Monoclinic Ag5SbTe4 from first principles

The starting structure is a calculated one from the Alexandria database (agm006108875).

VASP relaxed the cell in r2SCAN, with PBE PAW potentials (Ag, Sb, Te), a 450 eV cutoff, Gaussian smearing of 0.02 eV. A copy was also relaxed with PBEsol (VASP), the machine-learned potential PET-MAD-S 1.6 and SOGGA (VASP).

Computing times, on virtual CPUs of a shared AMD EPYC server
Method | k-points | One run
r2SCAN (VASP) | 6×4×6 | 4.6 min on 4 CPUs
PBEsol (VASP) | 6×4×6 | 4.7 min on 1 CPU
SOGGA (VASP) | 6×4×6 | 4.2 min on 1 CPU
HSE06 (VASP) | 3×3×3 | 6.3 min on 16 CPUs
PET-MAD-S 1.6 | n/a | under 1 s on 1 CPU
One run is the wall time to compute the 10-atom cell from scratch, at fixed geometry with those k-points, plus any analysis of its bands, orbitals and charges, which differs between methods.

A machine-learned potential finds that this structure, once disturbed, distorts and gains at least 25 meV per atom. SOGGA is a GGA for solids, which keeps the gradient expansion to second order.

data_Ag5SbTe4
_symmetry_space_group_name_H-M 'C2/m'
_symmetry_Int_Tables_number 12
_cell_length_a 17.017
_cell_length_b 4.722
_cell_length_c 6.869
_cell_angle_alpha 90
_cell_angle_beta 107.69
_cell_angle_gamma 90
loop_
_atom_site_label
_atom_site_fract_x
_atom_site_fract_y
_atom_site_fract_z
Ag1 0 0 0
Ag2 0.2622 0 0.6469
Ag3 0.3174 0 0.2812
Sb1 0 0 0.5
Te1 0.8495 0 0.1057
Te2 0.5719 0 0.3

Property | r2SCAN | PBEsol | PET-MAD-S 1.6 | SOGGA
Formation energy (eV/atom) | −0.014 | 0.024 | −0.017 | 0.030
Volume per atom (Å³) | 26.29 | 24.64 | 26.22 | 24.10
Bulk modulus (GPa) | n/a | n/a | 42 | n/a

It has no band gap in r2SCAN.

At 0 K, PET-MAD-S 1.6 finds it unstable, with imaginary vibration at the zone centre (down to 42i cm⁻¹).